Relaxed structures: MnFe

Films of MnFe with (110) faces were cut to different thicknesses. Each has the bulk's composition, and bare surfaces. The in-plane lattice was held at the bulk's, and all atoms relaxed.

The (110) surface of MnFe (Pm-3m), 5.8 Å film, spin-polarized, relaxed in LDA (doubtful):
6
Lattice="2.7414 0 0 0 3.8769 0 0 0 16.8769" pbc="T T F"
Mn 1.371 0 6.421
Fe 0 1.938 6.671
Fe 0 0 8.438
Mn 1.371 1.938 8.438
Fe 0 1.938 10.206
Mn 1.371 0 10.456

The (110) surface of MnFe (Pm-3m), 7.8 Å film, spin-polarized, relaxed in LDA (doubtful):
8
Lattice="2.7414 0 0 0 3.8769 0 0 0 18.8153" pbc="T T F"
Mn 1.371 0 6.236
Fe 0 1.938 6.718
Fe 0 0 8.167
Mn 1.371 1.938 8.682
Mn 1.371 0 10.134
Fe 0 1.938 10.648
Fe 0 0 12.097
Mn 1.371 1.938 12.579

The (110) surface of MnFe (Pm-3m), 9.7 Å film, spin-polarized, relaxed in LDA (doubtful):
10
Lattice="2.7414 0 0 0 3.8769 0 0 0 20.7538" pbc="T T F"
Mn 1.371 0 6.337
Fe 0 1.938 6.693
Fe 0 0 8.412
Mn 1.371 1.938 8.469
Mn 1.371 0 10.377
Fe 0 1.938 10.377
Fe 0 0 12.342
Mn 1.371 1.938 12.285
Fe 0 1.938 14.061
Mn 1.371 0 14.417

The (110) surface of MnFe (Pm-3m), 11.6 Å film, spin-polarized, relaxed in LDA (doubtful):
12
Lattice="2.7414 0 0 0 3.8769 0 0 0 22.6922" pbc="T T F"
Mn 1.371 0 6.327
Fe 0 1.938 6.718
Fe 0 0 8.382
Mn 1.371 1.938 8.511
Mn 1.371 0 10.302
Fe 0 1.938 10.447
Fe 0 0 12.246
Mn 1.371 1.938 12.391
Mn 1.371 0 14.181
Fe 0 1.938 14.31
Fe 0 0 15.974
Mn 1.371 1.938 16.365
